Relaxed structures: Ga16Al8As4BiSb19

A second Bi atom was put on Sb sites at different distances from the first, in Bi-doped Ga4Al2AsSb5. All runs used one cell of 48 atoms, in which the atoms and the lattice relaxed.

Ga16Al8As4BiSb19 (P3m1), relaxed in r2SCAN:
{"group": "P3m1", "cell": {"a": 8.614, "c": 21.047}, "sites": [["Al", "1b", "1/3", "2/3", 0.4988], ["Al", "1c", "2/3", "1/3", 0.3266], ["Al", "3d", 0.1668, 0.3335, 0.3277], ["Al", "3d", 0.3386, 0.1693, 0.498], ["As", "1a", 0, 0, 0.041], ["As", "3d", 0.0001, 0.5, 0.041], ["Bi", "1a", 0, 0, 0.543], ["Ga", "1a", 0, 0, 0.1578], ["Ga", "1a", 0, 0, 0.6719], ["Ga", "1b", "1/3", "2/3", 0.0082], ["Ga", "1c", "2/3", "1/3", 0.8385], ["Ga", "3d", 0.0003, 0.5001, 0.1576], ["Ga", "3d", 0.1671, 0.3341, 0.8388], ["Ga", "3d", "1/3", "1/6", 0.0079], ["Ga", "3d", 0.5002, 0.0003, 0.6692], ["Sb", "1b", "1/3", "2/3", 0.3719], ["Sb", "1b", "1/3", "2/3", 0.8818], ["Sb", "1c", "2/3", "1/3", 0.2003], ["Sb", "1c", "2/3", "1/3", 0.7123], ["Sb", "3d", 0.0004, 0.5002, 0.5429], ["Sb", "3d", 0.1667, 0.3334, 0.201], ["Sb", "3d", 0.1673, 0.3346, 0.7128], ["Sb", "3d", 0.3333, 0.1666, 0.8811], ["Sb", "3d", 0.3343, 0.1672, 0.3712]]}

Ga16Al8As4BiSb19 (P3m1), relaxed in PBEsol:
{"group": "P3m1", "cell": {"a": 8.586, "c": 20.98}, "sites": [["Al", "1b", "1/3", "2/3", 0.4988], ["Al", "1c", "2/3", "1/3", 0.3263], ["Al", "3d", 0.1668, 0.3335, 0.3276], ["Al", "3d", 0.3388, 0.1694, 0.4979], ["As", "1a", 0, 0, 0.0408], ["As", "3d", 0.0001, 0.5, 0.0407], ["Bi", "1a", 0, 0, 0.5432], ["Ga", "1a", 0, 0, 0.1577], ["Ga", "1a", 0, 0, 0.6722], ["Ga", "1b", "1/3", "2/3", 0.0084], ["Ga", "1c", "2/3", "1/3", 0.8386], ["Ga", "3d", 0.0003, 0.5002, 0.1575], ["Ga", "3d", 0.1671, 0.3342, 0.8389], ["Ga", "3d", 0.3333, 0.1667, 0.008], ["Ga", "3d", 0.5002, 0.0004, 0.6694], ["Sb", "1b", "1/3", "2/3", 0.3719], ["Sb", "1b", "1/3", "2/3", 0.882], ["Sb", "1c", "2/3", "1/3", 0.2], ["Sb", "1c", "2/3", "1/3", 0.7125], ["Sb", "3d", 0.0004, 0.5002, 0.5432], ["Sb", "3d", 0.1667, 0.3334, 0.2009], ["Sb", "3d", 0.1674, 0.3347, 0.713], ["Sb", "3d", 0.3333, 0.1666, 0.8812], ["Sb", "3d", 0.3344, 0.1672, 0.3711]]}

Ga8Al4As2BiSb9 (Pm), close pair, relaxed in r2SCAN:
{"group": "Pm", "cell": {"a": 7.478, "b": 4.306, "c": 21.082, "beta": 90.02}, "sites": [["Al", "1a", 0.6669, 0, 0.3263], ["Al", "1a", 0.9949, 0, 0.4977], ["Al", "1b", 0.1665, 0.5, 0.3275], ["Al", "1b", 0.5057, 0.5, 0.4968], ["As", "1a", 0.3331, 0, 0.0411], ["As", "1b", 0.8333, 0.5, 0.041], ["Bi", "1a", 0.3322, 0, 0.5432], ["Ga", "1a", 0, 0, 0.0083], ["Ga", "1a", 0.3331, 0, 0.1576], ["Ga", "1a", 0.3343, 0, 0.6722], ["Ga", "1a", 0.668, 0, 0.8391], ["Ga", "1b", 0.1664, 0.5, 0.8394], ["Ga", "1b", 0.5, 0.5, 0.008], ["Ga", "1b", 0.8336, 0.5, 0.6694], ["Ga", "1b", 0.8337, 0.5, 0.1574], ["Sb", "1a", 0.0001, 0, 0.882], ["Sb", "1a", 0.6664, 0, 0.2001], ["Sb", "1a", 0.668, 0, 0.7131], ["Sb", "1a", 0.9986, 0, 0.371], ["Sb", "1b", 0.1653, 0.5, 0.7136], ["Sb", "1b", 0.1662, 0.5, 0.2009], ["Sb", "1b", 0.5, 0.5, 0.8813], ["Sb", "1b", 0.5006, 0.5, 0.3703], ["Sb", "1b", 0.8333, 0.5, 0.543]]}

Ga8Al4As2BiSb9 (Pm), close pair, relaxed in PBEsol:
{"group": "Pm", "cell": {"a": 7.454, "b": 4.293, "c": 21.013, "beta": 90.02}, "sites": [["Al", "1a", 0.0054, 0, 0.5024], ["Al", "1a", 0.333, 0, 0.674], ["Al", "1b", 0.4942, 0.5, 0.5033], ["Al", "1b", 0.8335, 0.5, 0.6727], ["As", "1a", 0.6669, 0, 0.9593], ["As", "1b", 0.1667, 0.5, 0.9593], ["Bi", "1a", 0.6678, 0, 0.4565], ["Ga", "1a", 0.332, 0, 0.1608], ["Ga", "1a", 0.6657, 0, 0.3275], ["Ga", "1a", 0.6669, 0, 0.8425], ["Ga", "1a", 0.9999, 0, 0.9916], ["Ga", "1b", 0.1662, 0.5, 0.8427], ["Ga", "1b", 0.1666, 0.5, 0.3304], ["Ga", "1b", 0.5, 0.5, 0.9919], ["Ga", "1b", 0.8337, 0.5, 0.1605], ["Sb", "1a", 0.0014, 0, 0.6291], ["Sb", "1a", 0.332, 0, 0.2867], ["Sb", "1a", 0.3336, 0, 0.8002], ["Sb", "1a", 0.9999, 0, 0.1179], ["Sb", "1b", 0.1667, 0.5, 0.4567], ["Sb", "1b", 0.4993, 0.5, 0.6298], ["Sb", "1b", 0.5001, 0.5, 0.1186], ["Sb", "1b", 0.8337, 0.5, 0.7993], ["Sb", "1b", 0.8349, 0.5, 0.2862]]}

Ga8Al4As2BiSb9 (P3m1), middle pair, relaxed in r2SCAN:
{"group": "P3m1", "cell": {"a": 8.626, "c": 21.082}, "sites": [["Al", "1b", "1/3", "2/3", 0.4972], ["Al", "1c", "2/3", "1/3", 0.3265], ["Al", "3d", 0.1666, 0.3332, 0.3275], ["Al", "3d", 0.3384, 0.1692, 0.4977], ["As", "1a", 0, 0, 0.0419], ["As", "3d", 0.0001, 0.5, 0.0412], ["Bi", "1a", 0, 0, 0.5428], ["Bi", "1c", "2/3", "1/3", 0.7129], ["Ga", "1a", 0, 0, 0.1583], ["Ga", "1a", 0, 0, 0.6716], ["Ga", "1b", "1/3", "2/3", 0.0086], ["Ga", "1c", "2/3", "1/3", 0.842], ["Ga", "3d", 0.0003, 0.5001, 0.1578], ["Ga", "3d", 0.005, 0.5025, 0.668], ["Ga", "3d", 0.1673, 0.3346, 0.8388], ["Ga", "3d", 0.3324, 0.1662, 0.0086], ["Sb", "1b", "1/3", "2/3", 0.3708], ["Sb", "1b", "1/3", "2/3", 0.8821], ["Sb", "1c", "2/3", "1/3", 0.2003], ["Sb", "3d", 0.0014, 0.5007, 0.542], ["Sb", "3d", 0.1667, 0.3334, 0.201], ["Sb", "3d", 0.1672, 0.3345, 0.7128], ["Sb", "3d", 0.3317, 0.1658, 0.882], ["Sb", "3d", 0.3342, 0.1671, 0.371]]}

Ga8Al4As2BiSb9 (P3m1), middle pair, relaxed in PBEsol:
{"group": "P3m1", "cell": {"a": 8.598, "c": 21.012}, "sites": [["Al", "1b", "1/3", "2/3", 0.4971], ["Al", "1c", "2/3", "1/3", 0.3263], ["Al", "3d", 0.1665, 0.3331, 0.3274], ["Al", "3d", 0.3386, 0.1693, 0.4977], ["As", "1a", 0, 0, 0.0417], ["As", "3d", 0, 0.5, 0.0409], ["Bi", "1a", 0, 0, 0.543], ["Bi", "1c", "2/3", "1/3", 0.7132], ["Ga", "1a", 0, 0, 0.1583], ["Ga", "1a", 0, 0, 0.6719], ["Ga", "1b", "1/3", "2/3", 0.0087], ["Ga", "1c", "2/3", "1/3", 0.8423], ["Ga", "3d", 0.0003, 0.5001, 0.1577], ["Ga", "3d", 0.005, 0.5025, 0.6681], ["Ga", "3d", 0.1674, 0.3347, 0.8389], ["Ga", "3d", 0.3323, 0.1662, 0.0087], ["Sb", "1b", "1/3", "2/3", 0.3707], ["Sb", "1b", "1/3", "2/3", 0.8822], ["Sb", "1c", "2/3", "1/3", 0.2], ["Sb", "3d", 0.0016, 0.5008, 0.5422], ["Sb", "3d", 0.1667, 0.3335, 0.2009], ["Sb", "3d", 0.1673, 0.3346, 0.7129], ["Sb", "3d", 0.3315, 0.1657, 0.882], ["Sb", "3d", 0.3344, 0.1672, 0.371]]}

Ga8Al4As2BiSb9 (Cm), far pair, relaxed in r2SCAN:
{"group": "Cm", "cell": {"a": 14.942, "b": 8.625, "c": 21.082, "beta": 90.0}, "sites": [["Al", "2a", 0.3334, 0.5, 0.3267], ["Al", "2a", 0.3334, 0, 0.3281], ["Al", "2a", 0.4974, 0.5, 0.498], ["Al", "2a", 0.4998, 0, 0.4986], ["Al", "4b", 0.0833, 0.2501, 0.3279], ["Al", "4b", 0.2514, 0.2535, 0.4977], ["As", "2a", 0.1666, 0.5, 0.0414], ["As", "2a", 0.1671, 0, 0.0419], ["As", "4b", 0.4164, 0.2492, 0.0418], ["Bi", "2a", 0.0001, 0, 0.8814], ["Bi", "2a", 0.1666, 0, 0.5428], ["Ga", "2a", 0, 0, 0.0108], ["Ga", "2a", 0.0002, 0.5, 0.0085], ["Ga", "2a", 0.1665, 0.5, 0.158], ["Ga", "2a", 0.1667, 0, 0.6717], ["Ga", "2a", 0.1669, 0.5, 0.6674], ["Ga", "2a", 0.167, 0, 0.1585], ["Ga", "2a", 0.3306, 0.5, 0.8372], ["Ga", "2a", 0.3337, 0, 0.8385], ["Ga", "4b", 0.0846, 0.2549, 0.8375], ["Ga", "4b", 0.2499, 0.2503, 0.0082], ["Ga", "4b", 0.4166, 0.2492, 0.1583], ["Ga", "4b", 0.4166, 0.2501, 0.669], ["Sb", "2a", 0.1665, 0.5, 0.5417], ["Sb", "2a", 0.3327, 0.5, 0.7114], ["Sb", "2a", 0.3333, 0.5, 0.2005], ["Sb", "2a", 0.3334, 0, 0.2018], ["Sb", "2a", 0.3339, 0, 0.7126], ["Sb", "2a", 0.4995, 0.5, 0.3713], ["Sb", "2a", 0.4999, 0, 0.8819], ["Sb", "2a", 0.5, 0, 0.3718], ["Sb", "4b", 0.0833, 0.25, 0.2013], ["Sb", "4b", 0.0833, 0.252, 0.7119], ["Sb", "4b", 0.25, 0.2499, 0.8812], ["Sb", "4b", 0.2502, 0.2507, 0.3711], ["Sb", "4b", 0.4167, 0.2497, 0.5428]]}

Ga8Al4As2BiSb9 (Cm), far pair, relaxed in PBEsol:
{"group": "Cm", "cell": {"a": 14.894, "b": 8.598, "c": 21.012, "beta": 90.0}, "sites": [["Al", "2a", 0.3334, 0.5, 0.6735], ["Al", "2a", 0.3334, 0, 0.6719], ["Al", "2a", 0.4973, 0.5, 0.5021], ["Al", "2a", 0.4997, 0, 0.5015], ["Al", "4b", 0.0833, 0.2501, 0.6722], ["Al", "4b", 0.2515, 0.2536, 0.5024], ["As", "2a", 0.1666, 0.5, 0.9589], ["As", "2a", 0.1671, 0, 0.9584], ["As", "4b", 0.4164, 0.2492, 0.9584], ["Bi", "2a", 0.0001, 0, 0.1185], ["Bi", "2a", 0.1666, 0, 0.4569], ["Ga", "2a", 0, 0, 0.989], ["Ga", "2a", 0.0002, 0.5, 0.9914], ["Ga", "2a", 0.1665, 0.5, 0.8421], ["Ga", "2a", 0.1667, 0, 0.328], ["Ga", "2a", 0.1669, 0.5, 0.3327], ["Ga", "2a", 0.167, 0, 0.8415], ["Ga", "2a", 0.3305, 0.5, 0.1628], ["Ga", "2a", 0.3338, 0, 0.1614], ["Ga", "4b", 0.0846, 0.2551, 0.1624], ["Ga", "4b", 0.2499, 0.2503, 0.9917], ["Ga", "4b", 0.4165, 0.2492, 0.8417], ["Ga", "4b", 0.4166, 0.2502, 0.3308], ["Sb", "2a", 0.1665, 0.5, 0.4583], ["Sb", "2a", 0.3326, 0.5, 0.2885], ["Sb", "2a", 0.3333, 0.5, 0.7998], ["Sb", "2a", 0.3333, 0, 0.7983], ["Sb", "2a", 0.334, 0, 0.2872], ["Sb", "2a", 0.4994, 0.5, 0.6288], ["Sb", "2a", 0.4999, 0, 0.1179], ["Sb", "2a", 0.5, 0, 0.6282], ["Sb", "4b", 0.0833, 0.25, 0.7989], ["Sb", "4b", 0.0834, 0.2522, 0.288], ["Sb", "4b", 0.25, 0.2499, 0.1187], ["Sb", "4b", 0.2502, 0.2508, 0.629], ["Sb", "4b", 0.4168, 0.2496, 0.457]]}
